Relaxed structures: ZrTi2NiSi4

In ZrTi2NiSi4, every Zr atom was replaced by V, Hf or Ta. Each began in the structure of ZrTi2NiSi4, and the atoms and the lattice relaxed within its symmetry.

HfTi2NiSi4 (Pm), relaxed in PBE (VASP):
{"group": "Pm", "cell": {"a": 5.099, "b": 3.701, "c": 6.324, "beta": 96.48}, "sites": [["Hf", "1b", 0.3783, 0.5, 0.3053], ["Ni", "1b", 0.0699, 0.5, 0.8602], ["Si", "1a", 0.1764, 0, 0.5866], ["Si", "1a", 0.3205, 0, 0.9905], ["Si", "1b", 0.6299, 0.5, 0.9402], ["Si", "1b", 0.8871, 0.5, 0.4662], ["Ti", "1a", 0.6778, 0, 0.6757], ["Ti", "1a", 0.8601, 0, 0.1754]]}

VTi2NiSi4 (Pm), held on the lattice of ZrTi2NiSi4, relaxed in PBE (VASP):
{"group": "Pm", "cell": {"a": 5.131, "b": 3.707, "c": 6.337, "beta": 96.44}, "sites": [["Ni", "1b", 0.0537, 0.5, 0.8946], ["Si", "1a", 0.2026, 0, 0.5479], ["Si", "1a", 0.311, 0, 0.0036], ["Si", "1b", 0.6073, 0.5, 0.9437], ["Si", "1b", 0.8948, 0.5, 0.4661], ["Ti", "1a", 0.6887, 0, 0.674], ["Ti", "1a", 0.8561, 0, 0.1771], ["V", "1b", 0.3857, 0.5, 0.2931]]}
